Relaxed structures: Si2N2O

In Si2N2O, one O atom in 12 was replaced by H or Se. All runs used one cell of 60 atoms, in which the atoms and the lattice relaxed.

H substituting for O in Si2N2O (Cmc21), 1 in 12, spin-polarized, relaxed in HSE06:
60
Lattice="8.9424 0 0 -4.4712 8.2681 0.0073 0 0.0086 9.7205" pbc="T T T"
Si -1.69 6.349 0.021
Si 1.69 6.349 0.021
O 0 1.26 0.172
O 4.471 3.862 0.201
H 0 6.596 0.195
N 2.516 2.057 0.764
N 6.426 2.057 0.764
N -2.018 4.819 0.773
N 2.018 4.819 0.773
N -2.643 7.592 0.775
N 2.643 7.592 0.775
Si 2.89 1.931 2.439
Si 6.052 1.931 2.439
Si -1.588 4.687 2.43
Si 1.588 4.687 2.43
Si -2.914 7.448 2.465
Si 2.914 7.448 2.465
O 0 4.395 2.627
O 4.471 1.63 2.675
O 4.471 7.129 2.796
N 1.969 0.688 3.195
N 6.974 0.688 3.195
N 2.496 3.437 3.197
N 6.447 3.437 3.197
N -1.958 6.202 3.186
N 1.958 6.202 3.186
Si 1.581 0.835 4.864
Si 7.361 0.835 4.864
Si 2.889 3.587 4.866
Si 6.054 3.587 4.866
Si -1.579 6.342 4.863
Si 1.579 6.342 4.863
O 0 1.135 5.098
O 4.471 3.887 5.093
O 0 6.643 5.097
N 2.5 2.08 5.623
N 6.442 2.08 5.623
N -1.968 4.835 5.621
N 1.968 4.835 5.621
N -2.493 7.595 5.621
N 2.493 7.595 5.621
Si 2.889 1.928 7.292
Si 6.053 1.928 7.292
Si -1.588 4.691 7.298
Si 1.588 4.691 7.298
Si -2.891 7.45 7.287
Si 2.891 7.45 7.287
O 4.471 1.639 7.519
O 0 4.431 7.532
O 4.471 7.182 7.509
N 1.988 0.673 8.057
N 6.954 0.673 8.057
N 2.483 3.425 8.054
N 6.46 3.425 8.054
N -2.029 6.179 8.053
N 2.029 6.179 8.053
Si 1.558 0.855 9.717
Si 7.384 0.855 9.717
Si 2.895 3.568 9.719
Si 6.048 3.568 9.719

H substituting for O in Si2N2O (Cmc21), 1 in 12, spin-polarized, relaxed in PBEsol:
60
Lattice="8.9774 0 0 -4.4887 8.2861 0.0082 0 0.0097 9.7342" pbc="T T T"
Si -1.69 6.368 0.021
Si 1.69 6.368 0.021
O 0 1.296 0.184
O 4.489 3.897 0.219
H 0 6.628 0.206
N 2.54 2.057 0.759
N 6.438 2.057 0.759
N -2.012 4.826 0.767
N 2.012 4.826 0.767
N -2.674 7.605 0.77
N 2.674 7.605 0.77
Si 2.906 1.932 2.441
Si 6.071 1.932 2.441
Si -1.59 4.695 2.432
Si 1.59 4.695 2.432
Si -2.932 7.462 2.469
Si 2.932 7.462 2.469
O 0 4.383 2.65
O 4.489 1.611 2.698
O 4.489 7.12 2.826
N 1.963 0.693 3.193
N 7.014 0.693 3.193
N 2.518 3.448 3.195
N 6.459 3.448 3.195
N -1.954 6.22 3.183
N 1.954 6.22 3.183
Si 1.583 0.84 4.87
Si 7.394 0.84 4.87
Si 2.904 3.598 4.872
Si 6.073 3.598 4.872
Si -1.581 6.36 4.868
Si 1.581 6.36 4.868
O 0 1.16 5.123
O 4.489 3.918 5.118
O 0 6.681 5.121
N 2.522 2.082 5.625
N 6.455 2.082 5.625
N -1.963 4.843 5.622
N 1.963 4.843 5.622
N -2.515 7.609 5.622
N 2.515 7.609 5.622
Si 2.904 1.929 7.301
Si 6.073 1.929 7.301
Si -1.59 4.698 7.306
Si 1.59 4.698 7.306
Si -2.906 7.463 7.296
Si 2.906 7.463 7.296
O 4.489 1.62 7.548
O 4.489 7.174 7.538
O 0 4.418 7.559
N 1.985 0.677 8.062
N 6.993 0.677 8.062
N 2.504 3.435 8.059
N 6.473 3.435 8.059
N -2.025 6.195 8.059
N 2.025 6.195 8.059
Si 1.558 0.863 9.729
Si 7.419 0.863 9.729
Si 2.91 3.58 9.731
Si 6.068 3.58 9.731

H substituting for O in Si2N2O (Cmc21), 1 in 12, spin-polarized, relaxed in r2SCAN:
60
Lattice="8.9412 0 0 -4.4706 8.2606 0.0074 0 0.0087 9.7163" pbc="T T T"
Si -1.687 6.347 0.02
Si 1.687 6.347 0.02
O 0 1.282 0.182
O 4.471 3.878 0.213
H 0 6.604 0.2
N 2.529 2.05 0.76
N 6.413 2.05 0.76
N -2.004 4.811 0.768
N 2.004 4.811 0.768
N -2.661 7.581 0.77
N 2.661 7.581 0.77
Si 2.893 1.927 2.437
Si 6.049 1.927 2.437
Si -1.585 4.681 2.428
Si 1.585 4.681 2.428
Si -2.918 7.439 2.464
Si 2.918 7.439 2.464
O 0 4.373 2.64
O 4.471 1.612 2.687
O 4.471 7.105 2.81
N 1.956 0.691 3.189
N 6.985 0.691 3.189
N 2.507 3.438 3.191
N 6.434 3.438 3.191
N -1.947 6.2 3.18
N 1.947 6.2 3.18
Si 1.579 0.836 4.861
Si 7.362 0.836 4.861
Si 2.891 3.586 4.863
Si 6.05 3.586 4.863
Si -1.577 6.339 4.86
Si 1.577 6.339 4.86
O 0 1.15 5.107
O 4.471 3.9 5.102
O 0 6.654 5.106
N 2.511 2.074 5.616
N 6.43 2.074 5.616
N -1.957 4.827 5.614
N 1.957 4.827 5.614
N -2.504 7.584 5.614
N 2.504 7.584 5.614
Si 2.891 1.924 7.288
Si 6.05 1.924 7.288
Si -1.585 4.684 7.293
Si 1.585 4.684 7.293
Si -2.893 7.441 7.283
Si 2.893 7.441 7.283
O 4.471 1.62 7.527
O 0 4.408 7.538
O 4.471 7.157 7.516
N 1.976 0.676 8.049
N 6.965 0.676 8.049
N 2.494 3.426 8.046
N 6.447 3.426 8.046
N -2.017 6.177 8.045
N 2.017 6.177 8.045
Si 1.554 0.857 9.712
Si 7.387 0.857 9.712
Si 2.896 3.567 9.714
Si 6.045 3.567 9.714

H substituting for O in Si2N2O (Cmc21), 1 in 12, spin-polarized, relaxed in r2SCAN+D3(BJ)-ATM:
60
Lattice="8.9213 0 0 -4.4607 8.2316 0.0075 0 0.0087 9.692" pbc="T T T"
Si -1.679 6.33 0.02
Si 1.679 6.33 0.02
O 0 1.303 0.192
O 4.461 3.89 0.226
H 0 6.602 0.209
N 2.537 2.04 0.753
N 6.385 2.04 0.753
N -1.984 4.792 0.761
N 1.984 4.792 0.761
N -2.671 7.552 0.764
N 2.671 7.552 0.764
Si 2.89 1.916 2.43
Si 6.032 1.916 2.43
Si -1.578 4.66 2.422
Si 1.578 4.66 2.422
Si -2.916 7.408 2.457
Si 2.916 7.408 2.457
O 0 4.333 2.648
O 4.461 1.583 2.692
O 4.461 7.056 2.815
N 1.938 0.692 3.176
N 6.983 0.692 3.176
N 2.516 3.428 3.178
N 6.406 3.428 3.178
N -1.929 6.182 3.167
N 1.929 6.182 3.167
Si 1.572 0.838 4.848
Si 7.35 0.838 4.848
Si -1.57 6.321 4.846
Si 1.57 6.321 4.846
Si 2.888 3.578 4.85
Si 6.033 3.578 4.85
O 0 1.169 5.105
O 4.461 3.91 5.101
O 0 6.654 5.104
N 2.519 2.065 5.598
N 6.402 2.065 5.598
N -1.94 4.808 5.595
N 1.94 4.808 5.595
N -2.511 7.555 5.595
N 2.511 7.555 5.595
Si 2.888 1.912 7.269
Si 6.033 1.912 7.269
Si -1.578 4.663 7.274
Si 1.578 4.663 7.274
Si -2.89 7.41 7.264
Si 2.89 7.41 7.264
O 4.461 1.589 7.519
O 0 4.365 7.528
O 4.461 7.105 7.508
N 1.957 0.677 8.024
N 6.964 0.677 8.024
N 2.503 3.416 8.021
N 6.418 3.416 8.021
N -1.997 6.158 8.021
N 1.997 6.158 8.021
Si 1.547 0.859 9.687
Si 7.375 0.859 9.687
Si 2.893 3.56 9.689
Si 6.028 3.56 9.689

Se substituting for O in Si2N2O (Cmc21), 1 in 12, relaxed in PBEsol:
60
Lattice="9.0328 0 0 -4.5164 8.2706 0.0163 0 0.0191 9.7239" pbc="T T T"
Si -1.847 6.351 0.022
Si 1.847 6.351 0.022
O 0 1.392 0.131
O 4.516 3.851 0.208
Se 0 7.434 0.612
N 2.551 2.021 0.76
N 6.482 2.021 0.76
N -2.035 4.802 0.756
N 2.035 4.802 0.756
N -2.882 7.549 0.762
N 2.882 7.549 0.762
Si 2.927 1.92 2.441
Si 6.106 1.92 2.441
Si -1.593 4.683 2.424
Si 1.593 4.683 2.424
Si -2.986 7.432 2.486
Si 2.986 7.432 2.486
O 0 4.373 2.629
O 4.516 1.664 2.727
O 4.516 7.11 2.953
N 1.981 0.679 3.178
N 7.052 0.679 3.178
N 2.515 3.432 3.188
N 6.517 3.432 3.188
N -1.992 6.19 3.182
N 1.992 6.19 3.182
Si 1.591 0.832 4.854
Si 7.442 0.832 4.854
Si 2.924 3.587 4.86
Si 6.109 3.587 4.86
Si -1.591 6.338 4.857
Si 1.591 6.338 4.857
O 0 1.139 5.1
O 4.516 3.895 5.093
O 0 6.643 5.088
N 2.534 2.069 5.612
N 6.499 2.069 5.612
N -1.978 4.825 5.62
N 1.978 4.825 5.62
N -2.516 7.59 5.616
N 2.516 7.59 5.616
Si 2.924 1.906 7.287
Si 6.109 1.906 7.287
Si -1.6 4.675 7.302
Si 1.6 4.675 7.302
Si -2.93 7.445 7.279
Si 2.93 7.445 7.279
O 4.516 1.62 7.515
O 0 4.439 7.549
O 4.516 7.168 7.495
N 1.993 0.663 8.052
N 7.04 0.663 8.052
N 2.512 3.409 8.051
N 6.521 3.409 8.051
N -2.08 6.161 8.056
N 2.08 6.161 8.056
Si 1.531 0.864 9.711
Si 7.502 0.864 9.711
Si 2.932 3.548 9.717
Si 6.101 3.548 9.717

Se substituting for O in Si2N2O (Cmc21), 1 in 12, relaxed in r2SCAN+D3(BJ)-ATM:
60
Lattice="8.9802 0 0 -4.4901 8.2186 0.0151 0 0.0177 9.6856" pbc="T T T"
Si -1.842 6.311 0.018
Si 1.842 6.311 0.018
O 0 1.392 0.136
O 4.49 3.833 0.211
Se 0 7.391 0.58
N 2.542 2.007 0.757
N 6.438 2.007 0.757
N -2.016 4.771 0.754
N 2.016 4.771 0.754
N -2.873 7.501 0.757
N 2.873 7.501 0.757
Si 2.911 1.905 2.432
Si 6.069 1.905 2.432
Si -1.583 4.65 2.417
Si 1.583 4.65 2.417
Si -2.97 7.381 2.475
Si 2.97 7.381 2.475
O 0 4.335 2.62
O 4.49 1.644 2.721
O 4.49 7.052 2.94
N 1.962 0.676 3.165
N 7.019 0.676 3.165
N 2.508 3.412 3.176
N 6.473 3.412 3.176
N -1.973 6.154 3.169
N 1.973 6.154 3.169
Si 1.581 0.83 4.835
Si 7.399 0.83 4.835
Si 2.908 3.566 4.841
Si 6.072 3.566 4.841
Si -1.579 6.3 4.837
Si 1.579 6.3 4.837
O 0 1.142 5.081
O 4.49 3.883 5.077
O 0 6.616 5.07
N 2.527 2.053 5.59
N 6.453 2.053 5.59
N -1.959 4.792 5.597
N 1.959 4.792 5.597
N -2.508 7.54 5.591
N 2.508 7.54 5.591
Si -2.915 7.396 7.247
Si 2.915 7.396 7.247
Si 2.909 1.891 7.258
Si 6.071 1.891 7.258
Si -1.59 4.643 7.273
Si 1.59 4.643 7.273
O 4.49 1.597 7.487
O 0 4.399 7.523
O 4.49 7.11 7.464
N 1.972 0.662 8.018
N 7.009 0.662 8.018
N 2.505 3.388 8.018
N 6.475 3.388 8.018
N -2.065 6.123 8.021
N 2.065 6.123 8.021
Si 1.52 0.861 9.673
Si 7.46 0.861 9.673
Si 2.915 3.526 9.679
Si 6.066 3.526 9.679
